Relaxed structures: HfO2

Biaxial strain was applied to HfO2 in the (001) plane. Positive strain is tensile. The atoms and the rest of the lattice relaxed, so that the only stress is the imposed one.

HfO2 (Pnma), -3% biaxial strain in the (001) plane, relaxed in r2SCAN (VASP):
{"group": "Pnma", "cell": {"a": 5.353, "b": 3.201, "c": 6.601}, "sites": [["Hf", "4c", 0.2469, 0.25, 0.8867], ["O", "4c", 0.0199, 0.75, 0.6614], ["O", "4c", 0.1426, 0.75, 0.0758]]}

HfO2 (Pnma), -3% biaxial strain in the (001) plane, relaxed in PBEsol (VASP):
{"group": "Pnma", "cell": {"a": 5.34, "b": 3.179, "c": 6.589}, "sites": [["Hf", "4c", 0.2459, 0.25, 0.8845], ["O", "4c", 0.0212, 0.75, 0.6626], ["O", "4c", 0.1435, 0.75, 0.0748]]}

HfO2 (Pnma), -1.5% biaxial strain in the (001) plane, relaxed in r2SCAN (VASP):
{"group": "Pnma", "cell": {"a": 5.436, "b": 3.25, "c": 6.519}, "sites": [["Hf", "4c", 0.2474, 0.25, 0.8888], ["O", "4c", 0.0211, 0.75, 0.6604], ["O", "4c", 0.141, 0.75, 0.0757]]}

HfO2 (Pnma), -1.5% biaxial strain in the (001) plane, relaxed in PBEsol (VASP):
{"group": "Pnma", "cell": {"a": 5.423, "b": 3.229, "c": 6.507}, "sites": [["Hf", "4c", 0.2464, 0.25, 0.8865], ["O", "4c", 0.0223, 0.75, 0.6615], ["O", "4c", 0.1418, 0.75, 0.0746]]}

HfO2 (Pnma), +1.5% biaxial strain in the (001) plane, relaxed in r2SCAN (VASP):
{"group": "Pnma", "cell": {"a": 5.601, "b": 3.349, "c": 6.359}, "sites": [["Hf", "4c", 0.2471, 0.25, 0.8927], ["O", "4c", 0.0251, 0.75, 0.6596], ["O", "4c", 0.1391, 0.75, 0.075]]}

HfO2 (Pnma), +1.5% biaxial strain in the (001) plane, relaxed in PBEsol (VASP):
{"group": "Pnma", "cell": {"a": 5.588, "b": 3.327, "c": 6.347}, "sites": [["Hf", "4c", 0.2461, 0.25, 0.8902], ["O", "4c", 0.026, 0.75, 0.6605], ["O", "4c", 0.1395, 0.75, 0.0739]]}

HfO2 (Pnma), +3% biaxial strain in the (001) plane, relaxed in r2SCAN (VASP):
{"group": "Pnma", "cell": {"a": 5.684, "b": 3.399, "c": 6.278}, "sites": [["Hf", "4c", 0.2458, 0.25, 0.8944], ["O", "4c", 0.0289, 0.75, 0.6599], ["O", "4c", 0.1386, 0.75, 0.0746]]}

HfO2 (Pnma), +3% biaxial strain in the (001) plane, relaxed in PBEsol (VASP):
{"group": "Pnma", "cell": {"a": 5.671, "b": 3.376, "c": 6.267}, "sites": [["Hf", "4c", 0.2448, 0.25, 0.892], ["O", "4c", 0.0296, 0.75, 0.6607], ["O", "4c", 0.1388, 0.75, 0.0734]]}

HfO2 (Pnma), +3% biaxial strain in the (001) plane, other dimensions held, relaxed in r2SCAN (VASP):
{"group": "Pnma", "cell": {"a": 5.684, "b": 3.399, "c": 6.439}, "sites": [["Hf", "4c", 0.2497, 0.75, 0.3976], ["O", "4c", 0.0211, 0.75, 0.656], ["O", "4c", 0.1382, 0.75, 0.0777]]}

HfO2 (Pnma), +3% biaxial strain in the (001) plane, other dimensions held, relaxed in PBEsol (VASP):
{"group": "Pnma", "cell": {"a": 5.671, "b": 3.376, "c": 6.427}, "sites": [["Hf", "4c", 0.2487, 0.25, 0.8947], ["O", "4c", 0.0226, 0.75, 0.6571], ["O", "4c", 0.1385, 0.75, 0.0763]]}
